Y2ZnAl6 (C2/m)

Y2ZnAl6 was built from Ca2ZnAl6 (C2/m) by replacing Ca by Y.

How was it computed?
We optimised the atoms and lattice with plane-wave r2SCAN, keeping the symmetry. For comparison we relaxed it with PBEsol.

Computing times, on virtual CPUs of a shared Intel Xeon server
Method | k-points | One run
r2SCAN | 6×6×5 | 75 s on 1 CPU
PBEsol | 6×6×5 | 83 s on 1 CPU
r2SCAN+SOC | 6×6×5 | 84 s on 2 CPUs
HSE06 | 6×6×5 | 68 s on 4 CPUs
HISS | 6×6×5 | 67 s on 4 CPUs
One run is the wall time to compute the 9-atom cell from scratch, at fixed geometry with those k-points, plus any analysis of its bands, orbitals and charges, which differs between methods.

The cell's proportions changed by 28% as it relaxed. To within 0.02 Å, the relaxed crystal has the higher symmetry P-3m1. In a test of crystals so near a higher symmetry, about one in twenty had stopped over 1 meV per atom short of its minimum. The resistivity is only the part that phonons cause in a perfect, ordered crystal, by the Boltzmann equation with harmonic phonons and no thermal expansion. In tests, half of 74 compounds measured 1.1 to 2 times r2SCAN's value, or 1.2 to 2.1 times PBEsol's, in part from their defects. A quarter measured more, carbides often several times as much, and a few about a third less than was computed. The mean over directions is the inverse of the mean conductivity, and is near a polycrystal's value.

Where are the atoms?
The crystal is monoclinic (C2/m). Its primitive cell in POSCAR format:
Y2ZnAl6
1.0
4.9851 -2.9003 0.6281
4.9851 2.9003 0.6281
-0.7333 0 5.8363
Al Y Zn
6 2 1
Direct
0.1748 0.1748 0.672
0.8252 0.8252 0.328
0.8253 0.3495 0.328
0.1747 0.6505 0.672
0.6505 0.1747 0.672
0.3495 0.8253 0.328
0.3334 0.3334 0.1346
0.6666 0.6666 0.8654
0 0 0

What does the calculation predict?
Formation energy (eV/atom): r2SCAN gives −0.416, PBEsol gives −0.392
Volume per atom (Å³): r2SCAN gives 19.05, PBEsol gives 18.77
Resistivity from phonons at 300 K (mean over directions), in μΩ cm: r2SCAN gives 19.9, PBEsol gives 19.7
Bulk modulus (GPa): PBEsol gives 82

It has no band gap in r2SCAN, and the states at the Fermi level are mainly Al p and Y d. It has none in HSE06 or HISS either.

What is known of its stability?
At 0 K, r2SCAN finds no imaginary vibration in a supercell of 72 atoms.